Relaxed structures: Ge3Sn

Superlattices of Ge3Sn and Si3Sn were built with (11-20) interfaces. Each has n planes of Ge and then n of Si, and n was varied. Each stands free: its atoms and lattice relaxed, so the two kinds of layer share one in-plane lattice. The two pure crystals are given unstrained, in the same structure.

Si3Ge3Sn2 (Pm), 1 + 1 superlattice, relaxed in r2SCAN:
{"group": "Pm", "cell": {"a": 6.786, "b": 4.089, "c": 7.085, "beta": 90.0}, "sites": [["Ge", "1b", 0.0761, 0.5, 0.1673], ["Ge", "1b", 0.4389, 0.5, 0.1712], ["Ge", "1b", 0.5481, 0.5, 0.8275], ["Si", "1a", 0.0851, 0, 0.6656], ["Si", "1a", 0.434, 0, 0.6623], ["Si", "1a", 0.5469, 0, 0.3392], ["Sn", "1a", 0.9311, 0, 0.3386], ["Sn", "1b", 0.9398, 0.5, 0.8281]]}

Si3Ge3Sn2 (Pm), 1 + 1 superlattice, relaxed in PBEsol:
{"group": "Pm", "cell": {"a": 6.768, "b": 4.076, "c": 7.074, "beta": 90.03}, "sites": [["Ge", "1b", 0.0765, 0.5, 0.1671], ["Ge", "1b", 0.44, 0.5, 0.1715], ["Ge", "1b", 0.5474, 0.5, 0.8274], ["Si", "1a", 0.0861, 0, 0.6654], ["Si", "1a", 0.4348, 0, 0.6619], ["Si", "1a", 0.5462, 0, 0.3399], ["Sn", "1a", 0.9299, 0, 0.3392], ["Sn", "1b", 0.9391, 0.5, 0.8275]]}

Si3Ge3Sn2 (Pc), 2 + 2 superlattice, relaxed in PBEsol:
{"group": "Pc", "cell": {"a": 6.764, "b": 8.17, "c": 7.068, "beta": 90.01}, "sites": [["Ge", "2a", 0.4519, 0.3682, 0.3287], ["Ge", "2a", 0.56, 0.369, 0.6704], ["Ge", "2a", 0.9237, 0.3716, 0.6683], ["Si", "2a", 0.4546, 0.1181, 0.8377], ["Si", "2a", 0.565, 0.1189, 0.1632], ["Si", "2a", 0.9144, 0.1214, 0.1651], ["Sn", "2a", 0.0612, 0.3695, 0.3287], ["Sn", "2a", 0.0693, 0.1194, 0.838]]}
